Computed properties of NaAgGaAlO4 (P-3m1)

This crystal was modelled from Ag2GaAlO4 (P-3m1; itself made from AgGaO2 by substitution) by making a 2 + 2 superlattice of Ag and Na (0001) planes.

Method
The geometry is from PBE (VASP, 520 eV cutoff) under symmetry constraints. Single-point runs followed with the hybrid HSE06@PBE (GPAW). Values from the machine-learned potential MACE-MPA-0 follow a separate relaxation.

Computing times, on virtual CPUs of a shared server
Method | k-points | One run
PBE (VASP) | 10×10×1 | not given
HSE06@PBE (GPAW) | 5×5×1 | 3.2 min on 4 CPUs
MACE-MPA-0 | n/a | under 1 s on 1 CPU
One run is the wall time to compute the 16-atom cell from scratch, at fixed geometry with those k-points, plus any analysis of its bands, orbitals and charges, which differs between methods.

A machine-learned potential finds that this structure, once disturbed, distorts and gains at least 134 meV per atom.

Structure
The crystal is trigonal (P-3m1). Its primitive cell in POSCAR format:
NaAgGaAlO4
1.0
2.9872 0 0
-1.4936 2.587 0
0 0 24.9071
O Al Ga Na Ag
8 2 2 2 2
Direct
0.3333 0.6667 0.2118
0.3333 0.6667 0.7115
0.6667 0.3333 0.4576
0.6667 0.3333 0.9586
0.3333 0.6667 0.0414
0.3333 0.6667 0.5424
0.6667 0.3333 0.2885
0.6667 0.3333 0.7882
0 0 0.2494
0 0 0.7506
0 0 0
0 0 0.5
0.6667 0.3333 0.3731
0.3333 0.6667 0.6269
0.6667 0.3333 0.8735
0.3333 0.6667 0.1265

Properties
Band gap (eV): PBE gives 0.37, HSE06@PBE gives 1.61
Formation energy (eV/atom): PBE gives −1.736, MACE-MPA-0 gives −1.866
Volume per atom (Å³): PBE gives 12.03, MACE-MPA-0 gives 12.06
Harmonic-mean electron mass (m_e): PBE gives 0.380

In PBE the gap is indirect; the valence edge is mainly Ag d and O p.

Stability
At 0 K, MACE-MPA-0 finds it unstable, with imaginary vibration at the zone centre (down to 125i cm⁻¹).